Relaxed structures: Sr2UNiO6

In Sr2UNiO6, every Ni atom was replaced by Mn, Zn or Pb. Each began in the structure of Sr2UNiO6, and the atoms and the lattice relaxed within its symmetry.

Sr2UMnO6 (Fm-3m), spin-polarized, unstable to distortion according to a learned potential, relaxed in r2SCAN:
{"group": "Fm-3m", "cell": {"a": 8.208}, "sites": [["Mn", "4b", 0, 0, 0.5], ["O", "24e", 0, 0, 0.2586], ["Sr", "8c", 0.25, 0.25, 0.25], ["U", "4a", 0, 0, 0]]}

Sr2UZnO6 (Fm-3m), unstable to distortion according to a learned potential, relaxed in r2SCAN:
{"group": "Fm-3m", "cell": {"a": 8.243}, "sites": [["O", "24e", 0, 0, 0.2503], ["Sr", "8c", 0.25, 0.25, 0.25], ["U", "4a", 0, 0, 0], ["Zn", "4b", 0, 0, 0.5]]}

Sr2UPbO6 (Fm-3m), unstable to distortion according to a learned potential, relaxed in r2SCAN:
{"group": "Fm-3m", "cell": {"a": 8.864}, "sites": [["O", "24e", 0, 0, 0.2332], ["Pb", "4b", 0, 0, 0.5], ["Sr", "8c", 0.25, 0.25, 0.25], ["U", "4a", 0, 0, 0]]}
